Relaxed structures: SrP

In SrP, one P atom in 18 (site 1 of 2) was replaced by Si or Te. All runs used one cell of 36 atoms, in which the atoms and the lattice relaxed.

SrP (P-62m), relaxed in r2SCAN+D4:
{"group": "P-62m", "cell": {"a": 8.051, "c": 6.034}, "sites": [["P", "2e", 0, 0, 0.3136], ["P", "4h", "1/3", "2/3", 0.1915], ["Sr", "3f", 0, 0.6951, 0], ["Sr", "3g", 0, 0.3601, 0.5]]}

SrP (P-62m), relaxed in HSE06:
{"group": "P-62m", "cell": {"a": 8.067, "c": 6.031}, "sites": [["P", "2e", 0, 0, 0.1866], ["P", "4h", "1/3", "2/3", 0.3087], ["Sr", "3f", 0, 0.3592, 0], ["Sr", "3g", 0, 0.6942, 0.5]]}

Si substituting for P (site 1 of 2) in SrP (P-62m), 1 in 18, spin-polarized, relaxed in r2SCAN:
{"group": "R3m", "cell": {"a": 14.013, "c": 18.229}, "sites": [["P", "3a", 0, 0, 0.1052], ["P", "3a", 0, 0, 0.2287], ["P", "3a", 0, 0, 0.4376], ["P", "3a", 0, 0, 0.5612], ["P", "3a", 0, 0, 0.7691], ["P", "18c", 0.0008, 0.3335, 0.3969], ["P", "18c", 0.0009, 0.3334, 0.2701], ["Si", "3a", 0, 0, 0.8927], ["Sr", "9b", 0.1013, 0.2026, 0.333], ["Sr", "9b", 0.1013, 0.2027, 0.6666], ["Sr", "9b", 0.1026, 0.2052, 0.0015], ["Sr", "9b", 0.2106, 0.4212, 0.4995], ["Sr", "9b", 0.2129, 0.4258, 0.8336], ["Sr", "9b", 0.2136, 0.4271, 0.1669]]}

Si substituting for P (site 1 of 2) in SrP (P-62m), 1 in 18, spin-polarized, relaxed in PBEsol:
{"group": "R3m", "cell": {"a": 13.864, "c": 17.939}, "sites": [["P", "3a", 0, 0, 0.1046], ["P", "3a", 0, 0, 0.2295], ["P", "3a", 0, 0, 0.4369], ["P", "3a", 0, 0, 0.5619], ["P", "3a", 0, 0, 0.7677], ["P", "18c", 0.0008, 0.3335, 0.3976], ["P", "18c", 0.0009, 0.3334, 0.2694], ["Si", "3a", 0, 0, 0.8939], ["Sr", "9b", 0.1014, 0.2028, 0.6667], ["Sr", "9b", 0.1014, 0.2029, 0.3331], ["Sr", "9b", 0.1026, 0.2052, 0.0014], ["Sr", "9b", 0.2113, 0.4226, 0.4995], ["Sr", "9b", 0.2129, 0.4258, 0.8336], ["Sr", "9b", 0.2136, 0.4272, 0.1669]]}

Si substituting for P (site 1 of 2) in SrP (P-62m), 1 in 18, spin-polarized, relaxed in r2SCAN+D4:
{"group": "R3m", "cell": {"a": 13.969, "c": 18.176}, "sites": [["P", "3a", 0, 0, 0.1052], ["P", "3a", 0, 0, 0.2288], ["P", "3a", 0, 0, 0.4376], ["P", "3a", 0, 0, 0.5613], ["P", "3a", 0, 0, 0.7688], ["P", "18c", 0.0007, 0.3335, 0.397], ["P", "18c", 0.0009, 0.3334, 0.27], ["Si", "3a", 0, 0, 0.8926], ["Sr", "9b", 0.1012, 0.2025, 0.333], ["Sr", "9b", 0.1013, 0.2026, 0.6667], ["Sr", "9b", 0.1025, 0.2049, 0.0015], ["Sr", "9b", 0.2106, 0.4212, 0.4995], ["Sr", "9b", 0.2128, 0.4257, 0.8336], ["Sr", "9b", 0.2135, 0.4269, 0.1669]]}

Si substituting for P (site 1 of 2) in SrP (P-62m), 1 in 18, spin-polarized, relaxed in HSE06:
{"group": "R3m", "cell": {"a": 13.999, "c": 18.166}, "sites": [["P", "3a", 0, 0, 0.1049], ["P", "3a", 0, 0, 0.2288], ["P", "3a", 0, 0, 0.4375], ["P", "3a", 0, 0, 0.5614], ["P", "3a", 0, 0, 0.7688], ["P", "18c", 0.0008, 0.3335, 0.397], ["P", "18c", 0.0009, 0.3334, 0.2701], ["Si", "3a", 0, 0, 0.8926], ["Sr", "9b", 0.1015, 0.203, 0.333], ["Sr", "9b", 0.1016, 0.2033, 0.6667], ["Sr", "9b", 0.1029, 0.2058, 0.0016], ["Sr", "9b", 0.2106, 0.4213, 0.4995], ["Sr", "9b", 0.2131, 0.4262, 0.8336], ["Sr", "9b", 0.2138, 0.4276, 0.1669]]}

Te substituting for P (site 1 of 2) in SrP (P-62m), 1 in 18, relaxed in r2SCAN:
{"group": "R3m", "cell": {"a": 14.052, "c": 18.349}, "sites": [["P", "3a", 0, 0, 0.1035], ["P", "3a", 0, 0, 0.2297], ["P", "3a", 0, 0, 0.4361], ["P", "3a", 0, 0, 0.5628], ["P", "3a", 0, 0, 0.7552], ["P", "18c", 0.0012, 0.3338, 0.9367], ["P", "18c", 0.0026, 0.3336, 0.3968], ["Sr", "9b", 0.1007, 0.2014, 0.3325], ["Sr", "9b", 0.1027, 0.2054, 0.6641], ["Sr", "9b", 0.1066, 0.2133, 0.0072], ["Sr", "9b", 0.212, 0.424, 0.4957], ["Sr", "9b", 0.2137, 0.4274, 0.834], ["Sr", "9b", 0.2151, 0.4302, 0.1677], ["Te", "3a", 0, 0, 0.9076]]}

Te substituting for P (site 1 of 2) in SrP (P-62m), 1 in 18, relaxed in PBEsol:
{"group": "R3m", "cell": {"a": 13.907, "c": 18.022}, "sites": [["P", "3a", 0, 0, 0.1009], ["P", "3a", 0, 0, 0.2298], ["P", "3a", 0, 0, 0.4357], ["P", "3a", 0, 0, 0.5651], ["P", "3a", 0, 0, 0.7556], ["P", "18c", 0.0013, 0.3339, 0.9357], ["P", "18c", 0.0027, 0.3334, 0.3977], ["Sr", "9b", 0.1006, 0.2013, 0.3324], ["Sr", "9b", 0.103, 0.2061, 0.6646], ["Sr", "9b", 0.1071, 0.2142, 0.007], ["Sr", "9b", 0.2119, 0.4238, 0.4961], ["Sr", "9b", 0.214, 0.428, 0.8335], ["Sr", "9b", 0.2154, 0.4307, 0.168], ["Te", "3a", 0, 0, 0.9075]]}

Te substituting for P (site 1 of 2) in SrP (P-62m), 1 in 18, relaxed in r2SCAN+D4:
{"group": "R3m", "cell": {"a": 14.009, "c": 18.293}, "sites": [["P", "3a", 0, 0, 0.1033], ["P", "3a", 0, 0, 0.2297], ["P", "3a", 0, 0, 0.4361], ["P", "3a", 0, 0, 0.5629], ["P", "3a", 0, 0, 0.7552], ["P", "18c", 0.0012, 0.3338, 0.9365], ["P", "18c", 0.0026, 0.3337, 0.397], ["Sr", "9b", 0.1006, 0.2012, 0.3325], ["Sr", "9b", 0.1026, 0.2053, 0.6641], ["Sr", "9b", 0.1066, 0.2132, 0.0072], ["Sr", "9b", 0.2119, 0.4239, 0.4959], ["Sr", "9b", 0.2136, 0.4272, 0.8339], ["Sr", "9b", 0.215, 0.43, 0.1677], ["Te", "3a", 0, 0, 0.9075]]}

Te substituting for P (site 1 of 2) in SrP (P-62m), 1 in 18, relaxed in HSE06:
{"group": "R3m", "cell": {"a": 14.031, "c": 18.305}, "sites": [["P", "3a", 0, 0, 0.1038], ["P", "3a", 0, 0, 0.2295], ["P", "3a", 0, 0, 0.4364], ["P", "3a", 0, 0, 0.5625], ["P", "3a", 0, 0, 0.755], ["P", "18c", 0.0012, 0.3338, 0.9367], ["P", "18c", 0.0026, 0.3336, 0.3968], ["Sr", "9b", 0.1008, 0.2016, 0.3325], ["Sr", "9b", 0.1028, 0.2056, 0.6641], ["Sr", "9b", 0.1068, 0.2136, 0.0072], ["Sr", "9b", 0.2121, 0.4242, 0.4957], ["Sr", "9b", 0.2138, 0.4276, 0.834], ["Sr", "9b", 0.2152, 0.4304, 0.1678], ["Te", "3a", 0, 0, 0.9076]]}
